SrSnO2Br2 (P4mm)

SrSnO2Br2 was built from PbSnO2Br2 (P4mm; itself made from BiOCl by substitution) by replacing Pb by Sr.

How was it computed?
r2SCAN+rVV10: meta-GGA DFT (VASP), gave the structure
rev-vdW-DF2: plane-wave DFT (VASP), relaxed for itself

Computing times, on virtual CPUs of a shared Intel Xeon server
Method | k-points | One run
r2SCAN+rVV10 (VASP) | 9×9×4 | 4.1 min on 1 CPU
rev-vdW-DF2 (VASP) | 9×9×4 | 2 min on 1 CPU
SCAN (VASP) | 9×9×4 | 4.6 min on 1 CPU
One run is the wall time to compute the 6-atom cell from scratch, at fixed geometry with those k-points, plus any analysis of its bands, orbitals and charges, which differs between methods.

A machine-learned potential finds that this structure, once disturbed, distorts and gains at least 192 meV per atom. The formation energy's elemental references include the Br2 molecule.

What does the calculation predict?
Method | Band gap (eV) | Formation energy (eV/atom) | Volume per atom (Å³)
r2SCAN+rVV10 | 0.17 | −1.917 | 20.50
rev-vdW-DF2 | 0.00 | −1.813 | 20.78

The r2SCAN+rVV10 gap is so narrow that the bands may be crossed or inverted.

Where are the atoms?
The crystal is tetragonal (P4mm). Its primitive cell in POSCAR format:
SrSnO2Br2
1.0
3.8413 0 0
0 3.8413 0
0 0 8.3365
O Br Sn Sr
2 2 1 1
Direct
0 0.5 0.9761
0.5 0 0.9761
0.5 0.5 0.6547
0 0 0.337
0 0 0.8846
0.5 0.5 0.1714

Sn has 4 Br at 3.32 and 4 O at 2.07 Å.